LuGaO3 (R-3c)

LuGaO3 was derived from LaGaO3 (R-3c) by replacing La by Lu.

We optimised the atoms and lattice with plane-wave HSE06 in our DFT code, keeping the symmetry. For comparison we relaxed it with r2SCAN (our DFT code) and the machine-learned potential MACE-MPA-0.

Computing times, on virtual CPUs of a shared AMD EPYC server
Method | k-points | One run
HSE06 (our DFT code) | 5×5×5 | 74 s on 2 CPUs
r2SCAN (our DFT code) | 5×5×5 | 28 s on 1 CPU
r2SCAN+D3(BJ)-ATM (our DFT code) | 5×5×5 | 12 s on 1 CPU
TASK (VASP) | 5×5×5 | not given
DD-r2SCANH (our DFT code) | 3×3×3 | 42 s on 1 CPU
HSE06+BSE (VASP) | 5×5×5 | not given
MACE-MPA-0 | n/a | under 1 s on 1 CPU
One run is the wall time to compute the 10-atom cell from scratch, at fixed geometry with those k-points, plus any analysis of its bands, orbitals and charges, which differs between methods. One run of DD-r2SCANH (our DFT code) leaves out the run for its permittivity. The time of a method with +BSE in its name includes its semilocal bands and screening, but not the run whose gap it borrows.

A machine-learned potential finds that this structure, once disturbed, distorts and gains at least 80 meV per atom.

The crystal is trigonal (R-3c). Its primitive cell in POSCAR format:
LuGaO3
1.0
2.6948 1.5558 4.2763
-2.6948 1.5558 4.2763
0 -3.1117 4.2763
O Ga Lu
6 2 2
Direct
0.6509 0.8491 0.25
0.3491 0.1509 0.75
0.25 0.6509 0.8491
0.75 0.3491 0.1509
0.8491 0.25 0.6509
0.1509 0.75 0.3491
0 0 0
0.5 0.5 0.5
0.25 0.25 0.25
0.75 0.75 0.75

Lu has 3 O at 2.16 Å; Ga has 6 O at 1.96 Å.

Property | Method and value
Band gap (eV) | HSE06 gives 5.60, r2SCAN gives 4.65
Formation energy (eV/atom) | HSE06 gives −2.716, r2SCAN gives −2.881, MACE-MPA-0 gives −2.805
Volume per atom (Å³) | HSE06 gives 10.76, r2SCAN gives 10.72, MACE-MPA-0 gives 10.96
Harmonic-mean electron mass (m_e) | HSE06 gives 0.372, r2SCAN gives 0.395
Harmonic-mean hole mass (m_e) | HSE06 gives 1.12, r2SCAN gives 1.43

In HSE06 the gap is direct. Excitons were added by the Bethe-Salpeter equation (HSE06+BSE, in VASP), on PBEsol bands moved rigidly to the gap of HSE06. The equation's k-mesh and limited bands can put its refractive index 5% off, or 10% near the absorption edge. HSE06's gap is often 1 to 3 eV too narrow in a wide-gap crystal, and about 1 eV in a thin film, which puts the excitons too low by as much, and an index up to 15% too high. In HSE06+BSE, the mean refractive index at 589 nm is 2.16.

At 0 K, PBEsol in our DFT code finds it unstable, with imaginary vibration at the zone centre (down to 145i cm⁻¹).